Relaxed structures: ZrTe2

Shear strain was applied to ZrTe2 between [11-20] and [1-100]. The strain is the decrease of the right angle between them, in hundredths of a radian. Only the atoms relaxed in the strained cells.

ZrTe2 (P-3m1), relaxed in rev-vdW-DF2 (VASP):
{"group": "P-3m1", "cell": {"a": 3.935, "c": 6.653}, "sites": [["Te", "2d", "1/3", "2/3", 0.2718], ["Zr", "1a", 0, 0, 0]]}

ZrTe2 (P-3m1), relaxed in optPBE-vdW (VASP):
{"group": "P-3m1", "cell": {"a": 4.009, "c": 6.862}, "sites": [["Te", "2d", "1/3", "2/3", 0.2616], ["Zr", "1a", 0, 0, 0]]}

ZrTe2 (P-3m1), +1.2% shear strain between [11-20] and [1-100], relaxed in r2SCAN+D3(BJ) (VASP):
{"group": "P-1", "cell": {"a": 3.962, "b": 3.983, "c": 6.706, "alpha": 90.0, "beta": 90.0, "gamma": 119.48}, "sites": [["Te", "2i", 0.3334, 0.6649, 0.736], ["Zr", "1a", 0, 0, 0]]}

ZrTe2 (P-3m1), +1.2% shear strain between [11-20] and [1-100], relaxed in rev-vdW-DF2 (VASP):
{"group": "P-1", "cell": {"a": 3.914, "b": 3.935, "c": 6.653, "alpha": 90.0, "beta": 90.0, "gamma": 119.48}, "sites": [["Te", "2i", 0.3334, 0.6648, 0.7282], ["Zr", "1a", 0, 0, 0]]}

ZrTe2 (P-3m1), +1.2% shear strain between [11-20] and [1-100], relaxed in optPBE-vdW (VASP):
{"group": "P-1", "cell": {"a": 3.988, "b": 4.009, "c": 6.863, "alpha": 90.0, "beta": 90.0, "gamma": 119.48}, "sites": [["Te", "2i", "1/3", 0.6649, 0.7384], ["Zr", "1a", 0, 0, 0]]}

ZrTe2 (P-3m1), +2.4% shear strain between [11-20] and [1-100], relaxed in r2SCAN+D3(BJ) (VASP):
{"group": "P-1", "cell": {"a": 3.942, "b": 3.983, "c": 6.706, "alpha": 90.0, "beta": 90.0, "gamma": 118.97}, "sites": [["Te", "2i", 0.3335, 0.6633, 0.736], ["Zr", "1a", 0, 0, 0]]}

ZrTe2 (P-3m1), +2.4% shear strain between [11-20] and [1-100], relaxed in rev-vdW-DF2 (VASP):
{"group": "P-1", "cell": {"a": 3.894, "b": 3.935, "c": 6.653, "alpha": 90.0, "beta": 90.0, "gamma": 118.97}, "sites": [["Te", "2i", 0.3334, 0.663, 0.7282], ["Zr", "1a", 0, 0, 0]]}

ZrTe2 (P-3m1), +2.4% shear strain between [11-20] and [1-100], relaxed in optPBE-vdW (VASP):
{"group": "P-1", "cell": {"a": 3.968, "b": 4.009, "c": 6.863, "alpha": 90.0, "beta": 90.0, "gamma": 118.97}, "sites": [["Te", "2i", 0.3334, 0.6631, 0.7383], ["Zr", "1a", 0, 0, 0]]}

ZrTe2 (P-3m1), +3.6% shear strain between [11-20] and [1-100], relaxed in r2SCAN+D3(BJ) (VASP):
{"group": "P-1", "cell": {"a": 3.921, "b": 3.984, "c": 6.706, "alpha": 90.0, "beta": 90.0, "gamma": 118.44}, "sites": [["Te", "2i", 0.3336, 0.6616, 0.736], ["Zr", "1a", 0, 0, 0]]}

ZrTe2 (P-3m1), +3.6% shear strain between [11-20] and [1-100], relaxed in rev-vdW-DF2 (VASP):
{"group": "P-1", "cell": {"a": 3.874, "b": 3.935, "c": 6.653, "alpha": 90.0, "beta": 90.0, "gamma": 118.44}, "sites": [["Te", "2i", 0.3335, 0.6612, 0.7282], ["Zr", "1a", 0, 0, 0]]}

ZrTe2 (P-3m1), +3.6% shear strain between [11-20] and [1-100], relaxed in optPBE-vdW (VASP):
{"group": "P-1", "cell": {"a": 3.947, "b": 4.01, "c": 6.863, "alpha": 90.0, "beta": 90.0, "gamma": 118.44}, "sites": [["Te", "2i", 0.3335, 0.6613, 0.7383], ["Zr", "1a", 0, 0, 0]]}
